Relaxed structures: Mg5ZnO6

One point defect at a time was put into Mg5ZnO6: O vacancy (site 1 of 4); O vacancy (site 2 of 4); O vacancy (site 4 of 4). The perfect cell has 36 atoms. Its lattice was held, and the atoms relaxed.

Mg5ZnO6 (P-6m2), relaxed in PBE (VASP):
{"group": "P-6m2", "cell": {"a": 3.516, "c": 12.797}, "sites": [["Mg", "1e", "2/3", "1/3", 0], ["Mg", "2h", "1/3", "2/3", 0.1651], ["Mg", "2i", "2/3", "1/3", 0.3325], ["O", "1c", "1/3", "2/3", 0], ["O", "1f", "2/3", "1/3", 0.5], ["O", "2h", "1/3", "2/3", 0.3299], ["O", "2i", "2/3", "1/3", 0.1656], ["Zn", "1d", "1/3", "2/3", 0.5]]}

A neutral O vacancy (site 1 of 4) in Mg5ZnO6 (P-6m2), 36-atom cell, relaxed in r2SCAN (VASP):
{"group": "P-62m", "cell": {"a": 6.023, "c": 12.616}, "sites": [["Mg", "2e", 0, 0, 0.1694], ["Mg", "3f", 0, 0.6678, 0], ["Mg", "4h", "1/3", "2/3", 0.1646], ["Mg", "6i", 0, 0.6656, 0.3331], ["O", "2c", "1/3", "2/3", 0], ["O", "2e", 0, 0, 0.3316], ["O", "3g", 0, 0.6661, 0.5], ["O", "4h", "1/3", "2/3", 0.3303], ["O", "6i", 0, 0.6676, 0.1662], ["Zn", "1b", 0, 0, 0.5], ["Zn", "2d", "1/3", "2/3", 0.5]]}

A neutral O vacancy (site 1 of 4) in Mg5ZnO6 (P-6m2), 36-atom cell, relaxed in PBE (VASP):
{"group": "P-62m", "cell": {"a": 6.09, "c": 12.797}, "sites": [["Mg", "2e", 0, 0, 0.1696], ["Mg", "3f", 0, 0.6676, 0], ["Mg", "4h", "1/3", "2/3", 0.1644], ["Mg", "6i", 0, 0.6655, 0.3331], ["O", "2c", "1/3", "2/3", 0], ["O", "2e", 0, 0, 0.3314], ["O", "3g", 0, 0.666, 0.5], ["O", "4h", "1/3", "2/3", 0.3299], ["O", "6i", 0, 0.6681, 0.166], ["Zn", "1b", 0, 0, 0.5], ["Zn", "2d", "1/3", "2/3", 0.5]]}

A neutral O vacancy (site 2 of 4) in Mg5ZnO6 (P-6m2), 36-atom cell, relaxed in r2SCAN (VASP):
{"group": "P31m", "cell": {"a": 6.023, "c": 12.616}, "sites": [["Mg", "1a", 0, 0, 0.3382], ["Mg", "1a", 0, 0, 0.6675], ["Mg", "1a", 0, 0, 0.9953], ["Mg", "2b", "1/3", "2/3", 0.0004], ["Mg", "2b", "1/3", "2/3", 0.3319], ["Mg", "2b", "1/3", "2/3", 0.6675], ["Mg", "3c", 0, 0.3321, 0.1651], ["Mg", "3c", 0, 0.3344, 0.8341], ["O", "1a", 0, 0, 0.5017], ["O", "1a", 0, 0, 0.8329], ["O", "2b", "1/3", "2/3", 0.1656], ["O", "2b", "1/3", "2/3", 0.5002], ["O", "2b", "1/3", "2/3", 0.834], ["O", "3c", 0, 0.3319, 0.3308], ["O", "3c", 0, 0.3324, 0.9992], ["O", "3c", 0, 0.3338, 0.6698], ["Zn", "3c", 0, 0.3348, 0.5009]]}

A neutral O vacancy (site 2 of 4) in Mg5ZnO6 (P-6m2), 36-atom cell, relaxed in PBE (VASP):
{"group": "P31m", "cell": {"a": 6.09, "c": 12.797}, "sites": [["Mg", "1a", 0, 0, 0.3386], ["Mg", "1a", 0, 0, 0.6675], ["Mg", "1a", 0, 0, 0.9951], ["Mg", "2b", "1/3", "2/3", 0.0006], ["Mg", "2b", "1/3", "2/3", 0.3317], ["Mg", "2b", "1/3", "2/3", 0.6675], ["Mg", "3c", 0, 0.3325, 0.1651], ["Mg", "3c", 0, 0.3345, 0.8342], ["O", "1a", 0, 0, 0.5018], ["O", "1a", 0, 0, 0.8331], ["O", "2b", "1/3", "2/3", 0.1655], ["O", "2b", "1/3", "2/3", 0.5], ["O", "2b", "1/3", "2/3", 0.8344], ["O", "3c", 0, 0.3312, 0.3301], ["O", "3c", 0, 0.3319, 0.9995], ["O", "3c", 0, 0.3339, 0.6701], ["Zn", "3c", 0, 0.3349, 0.5007]]}

A neutral O vacancy (site 4 of 4) in Mg5ZnO6 (P-6m2), 36-atom cell, relaxed in r2SCAN (VASP):
{"group": "P-62m", "cell": {"a": 6.023, "c": 12.616}, "sites": [["Mg", "1a", 0, 0, 0], ["Mg", "2c", "1/3", "2/3", 0], ["Mg", "2e", 0, 0, 0.324], ["Mg", "4h", "1/3", "2/3", 0.3373], ["Mg", "6i", 0, 0.3358, 0.1651], ["O", "2d", "1/3", "2/3", 0.5], ["O", "2e", 0, 0, 0.1635], ["O", "3f", 0, 0.3346, 0], ["O", "4h", "1/3", "2/3", 0.1666], ["O", "6i", 0, 0.3292, 0.3306], ["Zn", "3g", 0, 0.2985, 0.5]]}

A neutral O vacancy (site 4 of 4) in Mg5ZnO6 (P-6m2), 36-atom cell, relaxed in PBE (VASP):
{"group": "P-62m", "cell": {"a": 6.09, "c": 12.797}, "sites": [["Mg", "1a", 0, 0, 0], ["Mg", "2c", "1/3", "2/3", 0], ["Mg", "2e", 0, 0, 0.3234], ["Mg", "4h", "1/3", "2/3", 0.3375], ["Mg", "6i", 0, 0.3361, 0.1649], ["O", "2d", "1/3", "2/3", 0.5], ["O", "2e", 0, 0, 0.1633], ["O", "3f", 0, 0.3347, 0], ["O", "4h", "1/3", "2/3", 0.1664], ["O", "6i", 0, 0.3289, 0.3303], ["Zn", "3g", 0, 0.2984, 0.5]]}
